Relaxed structures: Mg2Hg2ZnS5

Biaxial strain was applied to Mg2Hg2ZnS5 in the (11-20) plane. Positive strain is tensile. Indices refer to the conventional cell of the ordered crystal (R3m). The atoms and the rest of the lattice relaxed, so that the only stress is the imposed one.

Mg2Hg2ZnS5 (R3m), relaxed in r2SCAN+rVV10:
{"group": "R3m", "cell": {"a": 4.016, "c": 49.516}, "sites": [["Hg", "3a", 0, 0, 0.1988], ["Hg", "3a", 0, 0, 0.6034], ["Mg", "3a", 0, 0, 0.0033], ["Mg", "3a", 0, 0, 0.7959], ["S", "3a", 0, 0, 0.0526], ["S", "3a", 0, 0, 0.2496], ["S", "3a", 0, 0, 0.4469], ["S", "3a", 0, 0, 0.6546], ["S", "3a", 0, 0, 0.845], ["Zn", "3a", 0, 0, 0.4]]}

Mg2Hg2ZnS5 (R3m), -0.75% biaxial strain in the (11-20) plane, relaxed in HSE06:
{"group": "Cm", "cell": {"a": 6.955, "b": 4.075, "c": 16.566, "beta": 98.04}, "sites": [["Hg", "2a", 0.2988, 0.5, 0.4048], ["Hg", "2a", 0.3949, 0, 0.1914], ["Mg", "2a", 0.2026, 0, 0.6119], ["Mg", "2a", 0.4973, 0.5, 0.9913], ["S", "2a", 0.053, 0.5, 0.6576], ["S", "2a", 0.1547, 0, 0.4632], ["S", "2a", 0.2509, 0.5, 0.2506], ["S", "2a", 0.3476, 0, 0.0367], ["S", "2a", 0.4492, 0.5, 0.8423], ["Zn", "2a", 0.1009, 0.5, 0.8003]]}

Mg2Hg2ZnS5 (R3m), -0.75% biaxial strain in the (11-20) plane, relaxed in PBEsol:
{"group": "Cm", "cell": {"a": 6.908, "b": 4.05, "c": 16.459, "beta": 98.04}, "sites": [["Hg", "2a", 0.2991, 0.5, 0.4045], ["Hg", "2a", 0.3947, 0, 0.1913], ["Mg", "2a", 0.2022, 0, 0.6123], ["Mg", "2a", 0.4971, 0.5, 0.9911], ["S", "2a", 0.0531, 0.5, 0.6586], ["S", "2a", 0.1551, 0, 0.463], ["S", "2a", 0.2511, 0.5, 0.2507], ["S", "2a", 0.3478, 0, 0.0367], ["S", "2a", 0.4489, 0.5, 0.8412], ["Zn", "2a", 0.1009, 0.5, 0.8006]]}

Mg2Hg2ZnS5 (R3m), -0.75% biaxial strain in the (11-20) plane, relaxed in r2SCAN:
{"group": "Cm", "cell": {"a": 6.936, "b": 4.066, "c": 16.594, "beta": 98.01}, "sites": [["Hg", "2a", 0.2978, 0.5, 0.4045], ["Hg", "2a", 0.3942, 0, 0.1902], ["Mg", "2a", 0.2028, 0, 0.6129], ["Mg", "2a", 0.4976, 0.5, 0.9905], ["S", "2a", 0.0534, 0.5, 0.6587], ["S", "2a", 0.1546, 0, 0.4647], ["S", "2a", 0.2511, 0.5, 0.2509], ["S", "2a", 0.348, 0, 0.0357], ["S", "2a", 0.4493, 0.5, 0.8417], ["Zn", "2a", 0.1012, 0.5, 0.8003]]}

Mg2Hg2ZnS5 (R3m), -0.75% biaxial strain in the (11-20) plane, relaxed in r2SCAN+rVV10:
{"group": "Cm", "cell": {"a": 6.904, "b": 4.049, "c": 16.542, "beta": 98.0}, "sites": [["Hg", "2a", 0.297, 0.5, 0.4042], ["Hg", "2a", 0.3939, 0, 0.1901], ["Mg", "2a", 0.2027, 0, 0.6128], ["Mg", "2a", 0.4981, 0.5, 0.9905], ["S", "2a", 0.0535, 0.5, 0.6588], ["S", "2a", 0.1542, 0, 0.4647], ["S", "2a", 0.2511, 0.5, 0.251], ["S", "2a", 0.3486, 0, 0.0358], ["S", "2a", 0.4496, 0.5, 0.8417], ["Zn", "2a", 0.1013, 0.5, 0.8004]]}

Mg2Hg2ZnS5 (R3m), -1.5% biaxial strain in the (11-20) plane, relaxed in HSE06:
{"group": "Cm", "cell": {"a": 6.902, "b": 4.105, "c": 16.441, "beta": 98.04}, "sites": [["Hg", "2a", 0.2958, 0.5, 0.4053], ["Hg", "2a", 0.3925, 0, 0.1917], ["Mg", "2a", 0.201, 0, 0.6123], ["Mg", "2a", 0.498, 0.5, 0.9916], ["S", "2a", 0.0533, 0.5, 0.6571], ["S", "2a", 0.1546, 0, 0.4631], ["S", "2a", 0.2515, 0.5, 0.2503], ["S", "2a", 0.3501, 0, 0.0361], ["S", "2a", 0.4512, 0.5, 0.842], ["Zn", "2a", 0.102, 0.5, 0.8006]]}

Mg2Hg2ZnS5 (R3m), -1.5% biaxial strain in the (11-20) plane, relaxed in PBEsol:
{"group": "Cm", "cell": {"a": 6.856, "b": 4.082, "c": 16.335, "beta": 98.04}, "sites": [["Hg", "2a", 0.2962, 0.5, 0.4051], ["Hg", "2a", 0.3914, 0, 0.1916], ["Mg", "2a", 0.2004, 0, 0.6128], ["Mg", "2a", 0.498, 0.5, 0.9914], ["S", "2a", 0.0532, 0.5, 0.6581], ["S", "2a", 0.1553, 0, 0.4628], ["S", "2a", 0.2512, 0.5, 0.2504], ["S", "2a", 0.3507, 0, 0.0362], ["S", "2a", 0.4513, 0.5, 0.8408], ["Zn", "2a", 0.1024, 0.5, 0.8009]]}

Mg2Hg2ZnS5 (R3m), -1.5% biaxial strain in the (11-20) plane, relaxed in r2SCAN:
{"group": "Cm", "cell": {"a": 6.884, "b": 4.098, "c": 16.469, "beta": 98.01}, "sites": [["Hg", "2a", 0.2939, 0.5, 0.405], ["Hg", "2a", 0.3913, 0, 0.1905], ["Mg", "2a", 0.2012, 0, 0.6132], ["Mg", "2a", 0.4989, 0.5, 0.9908], ["S", "2a", 0.0537, 0.5, 0.6582], ["S", "2a", 0.1542, 0, 0.4644], ["S", "2a", 0.2517, 0.5, 0.2506], ["S", "2a", 0.3512, 0, 0.0352], ["S", "2a", 0.4515, 0.5, 0.8414], ["Zn", "2a", 0.1024, 0.5, 0.8006]]}

Mg2Hg2ZnS5 (R3m), -1.5% biaxial strain in the (11-20) plane, relaxed in r2SCAN+rVV10:
{"group": "Cm", "cell": {"a": 6.852, "b": 4.082, "c": 16.417, "beta": 98.0}, "sites": [["Hg", "2a", 0.292, 0.5, 0.4048], ["Hg", "2a", 0.3911, 0, 0.1905], ["Mg", "2a", 0.2009, 0, 0.6132], ["Mg", "2a", 0.5, 0.5, 0.9908], ["S", "2a", 0.0537, 0.5, 0.6583], ["S", "2a", 0.153, 0, 0.4644], ["S", "2a", 0.252, 0.5, 0.2507], ["S", "2a", 0.3526, 0, 0.0353], ["S", "2a", 0.4521, 0.5, 0.8414], ["Zn", "2a", 0.1027, 0.5, 0.8007]]}

Mg2Hg2ZnS5 (R3m), -2.25% biaxial strain in the (11-20) plane, relaxed in HSE06:
{"group": "Cm", "cell": {"a": 6.849, "b": 4.136, "c": 16.316, "beta": 98.04}, "sites": [["Hg", "2a", 0.2922, 0.5, 0.4059], ["Hg", "2a", 0.39, 0, 0.1919], ["Mg", "2a", 0.1992, 0, 0.6127], ["Mg", "2a", 0.499, 0.5, 0.9919], ["S", "2a", 0.0534, 0.5, 0.6567], ["S", "2a", 0.1542, 0, 0.4629], ["S", "2a", 0.2522, 0.5, 0.25], ["S", "2a", 0.3531, 0, 0.0356], ["S", "2a", 0.4535, 0.5, 0.8416], ["Zn", "2a", 0.1032, 0.5, 0.8008]]}

Mg2Hg2ZnS5 (R3m), -2.25% biaxial strain in the (11-20) plane, relaxed in PBEsol:
{"group": "Cm", "cell": {"a": 6.804, "b": 4.116, "c": 16.211, "beta": 98.04}, "sites": [["Hg", "2a", 0.292, 0.5, 0.4057], ["Hg", "2a", 0.3879, 0, 0.1918], ["Mg", "2a", 0, 0, 0.9917], ["Mg", "2a", 0.1983, 0, 0.6132], ["S", "2a", 0.0533, 0.5, 0.6576], ["S", "2a", 0.1545, 0, 0.4626], ["S", "2a", 0.2512, 0.5, 0.2501], ["S", "2a", 0.3548, 0, 0.0356], ["S", "2a", 0.4541, 0.5, 0.8405], ["Zn", "2a", 0.104, 0.5, 0.8012]]}

Mg2Hg2ZnS5 (R3m), -2.25% biaxial strain in the (11-20) plane, relaxed in r2SCAN:
{"group": "Cm", "cell": {"a": 6.832, "b": 4.131, "c": 16.343, "beta": 98.01}, "sites": [["Hg", "2a", 0.2873, 0.5, 0.4056], ["Hg", "2a", 0.3887, 0, 0.1909], ["Mg", "2a", 0.0014, 0, 0.9911], ["Mg", "2a", 0.1994, 0, 0.6136], ["S", "2a", 0.054, 0.5, 0.6577], ["S", "2a", 0.1517, 0, 0.4641], ["S", "2a", 0.2528, 0.5, 0.2503], ["S", "2a", 0.3558, 0, 0.0347], ["S", "2a", 0.4545, 0.5, 0.8411], ["Zn", "2a", 0.1043, 0.5, 0.8008]]}

Mg2Hg2ZnS5 (R3m), -2.25% biaxial strain in the (11-20) plane, relaxed in r2SCAN+rVV10:
{"group": "Cm", "cell": {"a": 6.8, "b": 4.117, "c": 16.292, "beta": 98.0}, "sites": [["Hg", "2a", 0.2847, 0.5, 0.4053], ["Hg", "2a", 0.3885, 0, 0.1908], ["Mg", "2a", 0.0029, 0, 0.9912], ["Mg", "2a", 0.199, 0, 0.6135], ["S", "2a", 0.054, 0.5, 0.6577], ["S", "2a", 0.1502, 0, 0.4641], ["S", "2a", 0.2534, 0.5, 0.2504], ["S", "2a", 0.3577, 0, 0.0348], ["S", "2a", 0.4552, 0.5, 0.8411], ["Zn", "2a", 0.1045, 0.5, 0.801]]}

Mg2Hg2ZnS5 (R3m), -2.25% biaxial strain in the (11-20) plane, other dimensions held, relaxed in HSE06:
{"group": "Cm", "cell": {"a": 6.849, "b": 4.046, "c": 16.316, "beta": 98.04}, "sites": [["Hg", "2a", 0.296, 0.5, 0.4051], ["Hg", "2a", 0.3926, 0, 0.1908], ["Mg", "2a", 0.2017, 0, 0.6127], ["Mg", "2a", 0.4988, 0.5, 0.9912], ["S", "2a", 0.0532, 0.5, 0.6575], ["S", "2a", 0.1541, 0, 0.4638], ["S", "2a", 0.251, 0.5, 0.2504], ["S", "2a", 0.3501, 0, 0.0356], ["S", "2a", 0.4508, 0.5, 0.8419], ["Zn", "2a", 0.1018, 0.5, 0.8009]]}

Mg2Hg2ZnS5 (R3m), -2.25% biaxial strain in the (11-20) plane, other dimensions held, relaxed in PBEsol:
{"group": "Cm", "cell": {"a": 6.804, "b": 4.018, "c": 16.211, "beta": 98.04}, "sites": [["Hg", "2a", 0.297, 0.5, 0.4048], ["Hg", "2a", 0.392, 0, 0.1906], ["Mg", "2a", 0.2011, 0, 0.6131], ["Mg", "2a", 0.4987, 0.5, 0.9909], ["S", "2a", 0.053, 0.5, 0.6585], ["S", "2a", 0.155, 0, 0.4637], ["S", "2a", 0.2508, 0.5, 0.2506], ["S", "2a", 0.3503, 0, 0.0356], ["S", "2a", 0.4504, 0.5, 0.8408], ["Zn", "2a", 0.1018, 0.5, 0.8014]]}

Mg2Hg2ZnS5 (R3m), -2.25% biaxial strain in the (11-20) plane, other dimensions held, relaxed in r2SCAN:
{"group": "Cm", "cell": {"a": 6.832, "b": 4.035, "c": 16.343, "beta": 98.01}, "sites": [["Hg", "2a", 0.2948, 0.5, 0.4047], ["Hg", "2a", 0.3915, 0, 0.1896], ["Mg", "2a", 0.2019, 0, 0.6136], ["Mg", "2a", 0.4996, 0.5, 0.9904], ["S", "2a", 0.0536, 0.5, 0.6586], ["S", "2a", 0.1539, 0, 0.4652], ["S", "2a", 0.2509, 0.5, 0.2508], ["S", "2a", 0.351, 0, 0.0347], ["S", "2a", 0.4509, 0.5, 0.8414], ["Zn", "2a", 0.102, 0.5, 0.801]]}

Mg2Hg2ZnS5 (R3m), -2.25% biaxial strain in the (11-20) plane, other dimensions held, relaxed in r2SCAN+rVV10:
{"group": "Cm", "cell": {"a": 6.8, "b": 4.016, "c": 16.292, "beta": 98.0}, "sites": [["Hg", "2a", 0.2927, 0.5, 0.4044], ["Hg", "2a", 0.3911, 0, 0.1894], ["Mg", "2a", 0.0009, 0, 0.9904], ["Mg", "2a", 0.202, 0, 0.6136], ["S", "2a", 0.0538, 0.5, 0.6587], ["S", "2a", 0.1524, 0, 0.4653], ["S", "2a", 0.2509, 0.5, 0.2509], ["S", "2a", 0.3525, 0, 0.0348], ["S", "2a", 0.4514, 0.5, 0.8414], ["Zn", "2a", 0.1024, 0.5, 0.8012]]}
